Relaxed structures: Si5C

One point defect at a time was put into Si5C: C vacancy; Si vacancy (site 1 of 5); Si vacancy (site 4 of 5). The perfect cell has 36 atoms. Its lattice was held, and the atoms relaxed.

A neutral C vacancy in Si5C (P-6m2), 36-atom cell, relaxed in r2SCAN (VASP):
{"group": "P31m", "cell": {"a": 6.193, "c": 18.074}, "sites": [["C", "1a", 0, 0, 0.7264], ["C", "2b", "1/3", "2/3", 0.2837], ["C", "2b", "1/3", "2/3", 0.7236], ["Si", "1a", 0, 0, 0.0744], ["Si", "1a", 0, 0, 0.2959], ["Si", "1a", 0, 0, 0.6209], ["Si", "1a", 0, 0, 0.9424], ["Si", "2b", "1/3", "2/3", 0.0657], ["Si", "2b", "1/3", "2/3", 0.3909], ["Si", "2b", "1/3", "2/3", 0.616], ["Si", "2b", "1/3", "2/3", 0.9365], ["Si", "3c", 0, 0.6255, 0.2517], ["Si", "3c", 0, 0.6576, 0.1208], ["Si", "3c", 0, 0.6679, 0.7556], ["Si", "3c", 0, 0.6703, 0.8866], ["Si", "3c", 0, 0.6716, 0.5626], ["Si", "3c", 0, 0.7408, 0.4329]]}

A neutral C vacancy in Si5C (P-6m2), 36-atom cell, relaxed in PBEsol (GPAW):
{"group": "P31m", "cell": {"a": 6.163, "c": 18.115}, "sites": [["C", "1a", 0, 0, 0.2738], ["C", "2b", "1/3", "2/3", 0.2759], ["C", "2b", "1/3", "2/3", 0.7156], ["Si", "1a", 0, 0, 0.056], ["Si", "1a", 0, 0, 0.3792], ["Si", "1a", 0, 0, 0.7024], ["Si", "1a", 0, 0, 0.9245], ["Si", "2b", "1/3", "2/3", 0.0638], ["Si", "2b", "1/3", "2/3", 0.383], ["Si", "2b", "1/3", "2/3", 0.6083], ["Si", "2b", "1/3", "2/3", 0.9351], ["Si", "3c", 0, 0.2509, 0.5687], ["Si", "3c", 0, 0.3276, 0.1147], ["Si", "3c", 0, 0.3296, 0.4392], ["Si", "3c", 0, 0.3319, 0.2456], ["Si", "3c", 0, 0.3444, 0.8774], ["Si", "3c", 0, 0.3762, 0.7469]]}

A neutral Si vacancy (site 1 of 5) in Si5C (P-6m2), 36-atom cell, relaxed in r2SCAN (VASP):
{"group": "P31m", "cell": {"a": 6.193, "c": 18.074}, "sites": [["C", "3c", 0, 0.3285, 0.2782], ["C", "3c", 0, 0.4557, 0.7192], ["Si", "1a", 0, 0, 0.1169], ["Si", "1a", 0, 0, 0.2462], ["Si", "1a", 0, 0, 0.4461], ["Si", "1a", 0, 0, 0.5802], ["Si", "1a", 0, 0, 0.86], ["Si", "2b", "1/3", "2/3", 0.1149], ["Si", "2b", "1/3", "2/3", 0.2459], ["Si", "2b", "1/3", "2/3", 0.4348], ["Si", "2b", "1/3", "2/3", 0.5613], ["Si", "2b", "1/3", "2/3", 0.754], ["Si", "2b", "1/3", "2/3", 0.8853], ["Si", "3c", 0, 0.3097, 0.9331], ["Si", "3c", 0, 0.3268, 0.3848], ["Si", "3c", 0, 0.3307, 0.0628], ["Si", "3c", 0, 0.3544, 0.6237]]}

A neutral Si vacancy (site 1 of 5) in Si5C (P-6m2), 36-atom cell, relaxed in PBEsol (GPAW):
{"group": "P31m", "cell": {"a": 6.163, "c": 18.115}, "sites": [["C", "3c", 0, 0.5425, 0.2796], ["C", "3c", 0, 0.671, 0.7225], ["Si", "1a", 0, 0, 0.1472], ["Si", "1a", 0, 0, 0.4194], ["Si", "1a", 0, 0, 0.5531], ["Si", "1a", 0, 0, 0.7529], ["Si", "1a", 0, 0, 0.8816], ["Si", "2b", "1/3", "2/3", 0.1141], ["Si", "2b", "1/3", "2/3", 0.2452], ["Si", "2b", "1/3", "2/3", 0.4385], ["Si", "2b", "1/3", "2/3", 0.565], ["Si", "2b", "1/3", "2/3", 0.7535], ["Si", "2b", "1/3", "2/3", 0.8848], ["Si", "3c", 0, 0.6456, 0.3748], ["Si", "3c", 0, 0.6709, 0.9383], ["Si", "3c", 0, 0.6742, 0.616], ["Si", "3c", 0, 0.6989, 0.0677]]}
